Relaxed structures: ZrPtSe2Te2

In ZrPtSe2Te2, a fraction x of the Pt atoms was replaced by Sn. Every composition used one cell of 12 atoms with 2 of these sites, and the atoms and the lattice relaxed.

ZrPtSe2Te2 (Pm), relaxed in r2SCAN+D3(BJ) (our DFT code):
{"group": "Pm", "cell": {"a": 6.169, "b": 3.866, "c": 6.437, "beta": 91.78}, "sites": [["Pt", "1b", 0.991, 0.5, 0.466], ["Se", "1a", 0.732, 0, 0.3407], ["Se", "1b", 0.2853, 0.5, 0.1674], ["Te", "1a", 0.2228, 0, 0.6498], ["Te", "1b", 0.7538, 0.5, 0.8119], ["Zr", "1a", 0.0151, 0, 0.0642]]}

ZrPtSe2Te2 (Pm), relaxed in rVV10 (our DFT code):
{"group": "Pm", "cell": {"a": 6.145, "b": 3.933, "c": 6.541, "beta": 91.61}, "sites": [["Pt", "1b", 0.9907, 0.5, 0.465], ["Se", "1a", 0.7249, 0, 0.3404], ["Se", "1b", 0.2935, 0.5, 0.1594], ["Te", "1a", 0.2272, 0, 0.6517], ["Te", "1b", 0.7481, 0.5, 0.8168], ["Zr", "1a", 0.0155, 0, 0.0668]]}

ZrPtSe2Te2 (Pm), relaxed in BEEF-vdW (VASP):
{"group": "Pm", "cell": {"a": 6.436, "b": 3.91, "c": 6.508, "beta": 91.18}, "sites": [["Pt", "1b", 0.9907, 0.5, 0.4652], ["Se", "1a", 0.737, 0, 0.3405], ["Se", "1b", 0.2787, 0.5, 0.1614], ["Te", "1a", 0.2149, 0, 0.6491], ["Te", "1b", 0.7628, 0.5, 0.8172], ["Zr", "1a", 0.0158, 0, 0.0667]]}

ZrPtSe2Te2 (Pm), relaxed in HSE06+D3(BJ) (our DFT code):
{"group": "Pm", "cell": {"a": 5.838, "b": 3.816, "c": 6.318, "beta": 92.04}, "sites": [["Pt", "1b", 0.9907, 0.5, 0.4634], ["Se", "1a", 0.7186, 0, 0.3422], ["Se", "1b", 0.3028, 0.5, 0.164], ["Te", "1a", 0.2324, 0, 0.6529], ["Te", "1b", 0.7405, 0.5, 0.8118], ["Zr", "1a", 0.0149, 0, 0.0657]]}

Zr2SnPtSe4Te4 (Cm), relaxed in rVV10 (our DFT code):
{"group": "Cm", "cell": {"a": 12.733, "b": 7.864, "c": 9.148, "beta": 131.59}, "sites": [["Pt", "2a", 0.0245, 0.5, 0.5448], ["Se", "2a", 0.2938, 0, 0.8248], ["Se", "2a", 0.3226, 0.5, 0.8557], ["Se", "4b", 0.4633, 0.2437, 0.6818], ["Sn", "2a", 0.4526, 0.5, 0.4651], ["Te", "2a", 0.1623, 0.5, 0.1225], ["Te", "2a", 0.2425, 0, 0.2118], ["Te", "4b", 0.0461, 0.264, 0.3484], ["Zr", "4b", 0.2414, 0.2503, 0.9574]]}

Zr2SnPtSe4Te4 (Cm), relaxed in BEEF-vdW (VASP):
{"group": "Cm", "cell": {"a": 13.686, "b": 7.817, "c": 9.488, "beta": 133.8}, "sites": [["Pt", "2a", 0.0246, 0, 0.0041], ["Se", "2a", 0.2897, 0.5, 0.2484], ["Se", "2a", 0.3097, 0, 0.2652], ["Se", "4b", 0.4734, 0.2543, 0.765], ["Sn", "2a", 0.45, 0, 0.9408], ["Te", "2a", 0.1698, 0, 0.7201], ["Te", "2a", 0.2544, 0.5, 0.7949], ["Te", "4b", 0.0364, 0.2355, 0.2235], ["Zr", "4b", 0.2411, 0.2513, 0.0247]]}

Zr2SnPtSe4Te4 (Cm), relaxed in HSE06+D3(BJ) (our DFT code):
{"group": "Cm", "cell": {"a": 12.203, "b": 7.611, "c": 8.817, "beta": 131.63}, "sites": [["Pt", "2a", 0.0267, 0.5, 0.5494], ["Se", "2a", 0.2928, 0, 0.8177], ["Se", "2a", 0.3239, 0.5, 0.8524], ["Se", "4b", 0.4568, 0.2455, 0.6756], ["Sn", "2a", 0.4583, 0.5, 0.4697], ["Te", "2a", 0.1614, 0.5, 0.1245], ["Te", "2a", 0.2418, 0, 0.2161], ["Te", "4b", 0.0499, 0.2656, 0.3504], ["Zr", "4b", 0.2409, 0.2508, 0.9591]]}

ZrSnSe2Te2 (Pm), relaxed in r2SCAN+D3(BJ) (our DFT code):
{"group": "Pm", "cell": {"a": 6.569, "b": 3.854, "c": 7.019, "beta": 90.23}, "sites": [["Se", "1a", 0.7593, 0, 0.3108], ["Se", "1b", 0.2496, 0.5, 0.1623], ["Sn", "1b", 0.9725, 0.5, 0.503], ["Te", "1a", 0.258, 0, 0.6583], ["Te", "1b", 0.7329, 0.5, 0.8459], ["Zr", "1a", 0.0276, 0, 0.0196]]}

ZrSnSe2Te2 (Pm), relaxed in rVV10 (our DFT code):
{"group": "Pm", "cell": {"a": 6.463, "b": 3.901, "c": 7.218, "beta": 90.62}, "sites": [["Se", "1a", 0.7471, 0, 0.297], ["Se", "1b", 0.2619, 0.5, 0.1624], ["Sn", "1b", 0.9637, 0.5, 0.502], ["Te", "1a", 0.2661, 0, 0.6668], ["Te", "1b", 0.7278, 0.5, 0.8484], ["Zr", "1a", 0.0333, 0, 0.0234]]}

ZrSnSe2Te2 (Pm), relaxed in BEEF-vdW (VASP):
{"group": "Pm", "cell": {"a": 6.98, "b": 3.9, "c": 7.176, "beta": 91.05}, "sites": [["Se", "1a", 0.7728, 0, 0.2984], ["Se", "1b", 0.2468, 0.5, 0.1529], ["Sn", "1b", 0.9599, 0.5, 0.5145], ["Te", "1a", 0.2416, 0, 0.6596], ["Te", "1b", 0.7429, 0.5, 0.853], ["Zr", "1a", 0.0361, 0, 0.0216]]}

ZrSnSe2Te2 (Pm), relaxed in HSE06+D3(BJ) (our DFT code):
{"group": "Pm", "cell": {"a": 6.258, "b": 3.794, "c": 6.89, "beta": 90.74}, "sites": [["Se", "1a", 0.7465, 0, 0.3075], ["Se", "1b", 0.266, 0.5, 0.1655], ["Sn", "1b", 0.9667, 0.5, 0.5041], ["Te", "1a", 0.2679, 0, 0.6558], ["Te", "1b", 0.7212, 0.5, 0.8473], ["Zr", "1a", 0.0317, 0, 0.0197]]}
